Relaxed structures: Hf3ZrO8

In Hf3ZrO8, one Hf atom in 12 (site 2 of 2) was replaced by La or Ta. All runs used one cell of 48 atoms, in which the atoms and the lattice relaxed.

Ta substituting for Hf (site 2 of 2) in Hf3ZrO8 (P-4m2), 1 in 12, spin-polarized, relaxed in PBEsol:
{"group": "I-4m2", "cell": {"a": 7.144, "c": 20.612}, "sites": [["Hf", "2b", 0, 0, 0.5], ["Hf", "4f", 0, 0.5, 0.5007], ["Hf", "16j", 0.2493, 0.2503, 0.8752], ["O", "8i", 0, 0.2412, 0.0488], ["O", "8i", 0, 0.2432, 0.5508], ["O", "8i", 0, 0.249, 0.3006], ["O", "8i", 0, 0.2494, 0.8012], ["O", "8i", 0, 0.2507, 0.6753], ["O", "8i", 0, 0.2511, 0.1745], ["O", "8i", 0, 0.2625, 0.9259], ["O", "8i", 0, 0.2639, 0.4255], ["Ta", "2a", 0, 0, 0], ["Zr", "2c", 0, 0.5, 0.25], ["Zr", "2d", 0, 0.5, 0.75], ["Zr", "4e", 0, 0, 0.2498]]}
